Relaxed structures: SrRhCoSi2

Films of SrRhCoSi2 with (100) faces were cut to different thicknesses. Each has the bulk's composition, and bare surfaces. The in-plane lattice was held at the bulk's, and all atoms relaxed.

SrRhCoSi2 (I-4m2), relaxed in PBEsol:
{"group": "I-4m2", "cell": {"a": 4.004, "c": 10.392}, "sites": [["Co", "2c", 0, 0.5, 0.25], ["Rh", "2d", 0, 0.5, 0.75], ["Si", "4e", 0, 0, 0.3638], ["Sr", "2a", 0, 0, 0]]}

The (100) surface of SrRhCoSi2 (I-4m2), 4.0 Å film, relaxed in r2SCAN:
10
Lattice="4.0221 0 0 0 10.6673 0 0 0 15.0027" pbc="T T F"
Sr 2.011 5.16 6.384
Rh 0 8.211 6.405
Si 2.011 9.348 6.405
Si 2.011 1.503 6.681
Co 0 2.447 6.982
Co 2.011 7.78 8.02
Si 0 6.836 8.322
Rh 2.011 2.877 8.598
Si 0 4.014 8.597
Sr 0 10.494 8.619

The (100) surface of SrRhCoSi2 (I-4m2), 4.0 Å film, relaxed in PBEsol:
10
Lattice="4.0044 0 0 0 10.3924 0 0 0 15.0027" pbc="T T F"
Sr 2.002 5.031 6.353
Rh 0 8.006 6.448
Si 2.002 9.184 6.425
Si 2.002 1.389 6.668
Co 0 2.372 6.99
Co 2.002 7.568 8.012
Si 0 6.585 8.334
Rh 2.002 2.81 8.555
Si 0 3.988 8.577
Sr 0 10.227 8.65

The (100) surface of SrRhCoSi2 (I-4m2), 6.0 Å film, relaxed in r2SCAN:
15
Lattice="4.0221 0 0 0 10.6673 0 0 0 17.0054" pbc="T T F"
Sr 2.011 5.267 6.176
Si 2.011 1.901 6.375
Si 2.011 8.927 6.558
Rh 0 7.899 6.682
Co 0 2.666 6.797
Sr 0 0.071 8.503
Rh 2.011 2.928 8.503
Si 0 4.103 8.503
Si 0 6.527 8.503
Co 2.011 7.724 8.503
Co 0 2.666 10.209
Rh 0 7.899 10.323
Si 2.011 8.927 10.448
Si 2.011 1.901 10.63
Sr 2.011 5.267 10.829

The (100) surface of SrRhCoSi2 (I-4m2), 6.0 Å film, relaxed in PBEsol:
15
Lattice="4.0044 0 0 0 10.3924 0 0 0 17.0054" pbc="T T F"
Sr 2.002 5.143 6.233
Si 2.002 1.646 6.416
Si 2.002 8.858 6.541
Rh 0 7.781 6.681
Co 0 2.546 6.775
Sr 0 0.048 8.503
Rh 2.002 2.764 8.503
Si 0 3.965 8.503
Si 0 6.407 8.503
Co 2.002 7.616 8.503
Co 0 2.546 10.23
Rh 0 7.781 10.324
Si 2.002 8.858 10.464
Si 2.002 1.646 10.59
Sr 2.002 5.143 10.773

The (100) surface of SrRhCoSi2 (I-4m2), 8.0 Å film, relaxed in r2SCAN:
20
Lattice="4.0221 0 0 0 10.6673 0 0 0 19.0081" pbc="T T F"
Sr 2.011 5.308 6.234
Si 2.011 2.199 6.357
Si 2.011 8.65 6.423
Rh 0 7.701 6.722
Co 0 2.846 6.892
Sr 0 0.04 7.968
Rh 2.011 2.848 8.647
Co 2.011 7.796 8.55
Si 0 6.571 8.709
Si 0 4.044 8.79
Si 2.011 9.377 10.218
Si 2.011 1.237 10.299
Rh 0 8.182 10.361
Co 0 2.462 10.458
Sr 2.011 5.374 11.041
Co 2.011 8.18 12.117
Rh 2.011 2.367 12.287
Si 0 3.316 12.585
Si 0 7.533 12.651
Sr 0 10.642 12.774

The (100) surface of SrRhCoSi2 (I-4m2), 8.0 Å film, relaxed in PBEsol:
20
Lattice="4.0044 0 0 0 10.3924 0 0 0 19.0081" pbc="T T F"
Sr 2.002 5.151 6.241
Si 2.002 2.01 6.362
Si 2.002 8.549 6.407
Rh 0 7.558 6.682
Co 0 2.746 6.864
Sr 0 0.036 8.063
Co 2.002 7.624 8.521
Rh 2.002 2.744 8.627
Si 0 6.415 8.657
Si 0 3.933 8.762
Si 2.002 9.129 10.246
Si 2.002 1.218 10.351
Rh 0 7.941 10.381
Co 0 2.428 10.487
Sr 2.002 5.232 10.945
Co 2.002 7.942 12.144
Rh 2.002 2.362 12.326
Si 0 3.353 12.601
Si 0 7.206 12.646
Sr 0 10.348 12.768
